Relaxed structures: RhPt2Zn4

One point defect at a time was put into RhPt2Zn4: Rh vacancy; Pt interstitial; N interstitial. The perfect cell has 28 atoms. Its lattice was held, and the atoms relaxed.

A neutral Rh vacancy in RhPt2Zn4 (I4/mmm), 28-atom cell, relaxed in r2SCAN:
{"group": "I4/mmm", "cell": {"a": 8.214, "c": 12.638}, "sites": [["Pt", "8f", 0.25, 0.25, 0.25], ["Pt", "8h", 0.2498, 0.2498, 0], ["Rh", "2b", 0, 0, 0.5], ["Rh", "4d", 0, 0.5, 0.25], ["Zn", "16n", 0, 0.2491, 0.3742], ["Zn", "16n", 0, 0.2516, 0.1204]]}

A neutral Rh vacancy in RhPt2Zn4 (I4/mmm), 28-atom cell, relaxed in PBEsol:
{"group": "I4/mmm", "cell": {"a": 8.14, "c": 12.707}, "sites": [["Pt", "8f", 0.25, 0.25, 0.25], ["Pt", "8h", 0.2497, 0.2497, 0.5], ["Rh", "2b", 0, 0, 0.5], ["Rh", "4d", 0, 0.5, 0.25], ["Zn", "16n", 0, 0.2497, 0.3743], ["Zn", "16n", 0, 0.2502, 0.1207]]}

A neutral Pt interstitial in RhPt2Zn4 (I4/mmm), 28-atom cell, relaxed in r2SCAN:
{"group": "I4/mmm", "cell": {"a": 8.214, "c": 12.638}, "sites": [["Pt", "2a", 0, 0, 0], ["Pt", "8f", 0.25, 0.25, 0.25], ["Pt", "8h", 0.2485, 0.2485, 0], ["Rh", "4c", 0, 0.5, 0], ["Rh", "4e", 0, 0, 0.2463], ["Zn", "16n", 0, 0.2435, 0.3773], ["Zn", "16n", 0, 0.2588, 0.1287]]}

A neutral Pt interstitial in RhPt2Zn4 (I4/mmm), 28-atom cell, relaxed in PBEsol:
{"group": "I4/mmm", "cell": {"a": 8.14, "c": 12.707}, "sites": [["Pt", "2a", 0, 0, 0], ["Pt", "8f", 0.25, 0.25, 0.25], ["Pt", "8h", 0.248, 0.248, 0], ["Rh", "4c", 0, 0.5, 0], ["Rh", "4e", 0, 0, 0.2459], ["Zn", "16n", 0, 0.2435, 0.3772], ["Zn", "16n", 0, 0.2596, 0.1289]]}

A neutral N interstitial in RhPt2Zn4 (I4/mmm), 28-atom cell, relaxed in r2SCAN:
{"group": "I4mm", "cell": {"a": 8.214, "c": 12.638}, "sites": [["N", "2a", 0, 0, 0.5952], ["Pt", "8c", 0.2434, 0.2434, 0.9899], ["Pt", "8c", 0.249, 0.249, 0.2428], ["Rh", "2a", 0, 0, 0.2431], ["Rh", "2a", 0, 0, 0.7567], ["Rh", "4b", 0, 0.5, 0.4935], ["Zn", "8d", 0, 0.2463, 0.6118], ["Zn", "8d", 0, 0.2497, 0.3688], ["Zn", "8d", 0, 0.2548, 0.1198], ["Zn", "8d", 0, 0.2592, 0.8651]]}

A neutral N interstitial in RhPt2Zn4 (I4/mmm), 28-atom cell, relaxed in PBEsol:
{"group": "I4mm", "cell": {"a": 8.14, "c": 12.707}, "sites": [["N", "2a", 0, 0, 0.5944], ["Pt", "8c", 0.2442, 0.2442, 0.9902], ["Pt", "8c", 0.2492, 0.2492, 0.2429], ["Rh", "2a", 0, 0, 0.2427], ["Rh", "2a", 0, 0, 0.7536], ["Rh", "4b", 0, 0.5, 0.4929], ["Zn", "8d", 0, 0.2487, 0.6128], ["Zn", "8d", 0, 0.2496, 0.3687], ["Zn", "8d", 0, 0.2548, 0.1196], ["Zn", "8d", 0, 0.2574, 0.8656]]}

A neutral N interstitial in RhPt2Zn4 (I4/mmm), 28-atom cell, relaxed in r2SCAN+D3(BJ):
{"group": "I4mm", "cell": {"a": 8.171, "c": 12.566}, "sites": [["N", "2a", 0, 0, 0.5929], ["Pt", "8c", 0.2432, 0.2432, 0.9901], ["Pt", "8c", 0.249, 0.249, 0.2428], ["Rh", "2a", 0, 0, 0.243], ["Rh", "2a", 0, 0, 0.7558], ["Rh", "4b", 0, 0.5, 0.4934], ["Zn", "8d", 0, 0.2467, 0.6122], ["Zn", "8d", 0, 0.2494, 0.3691], ["Zn", "8d", 0, 0.2551, 0.12], ["Zn", "8d", 0, 0.259, 0.8649]]}
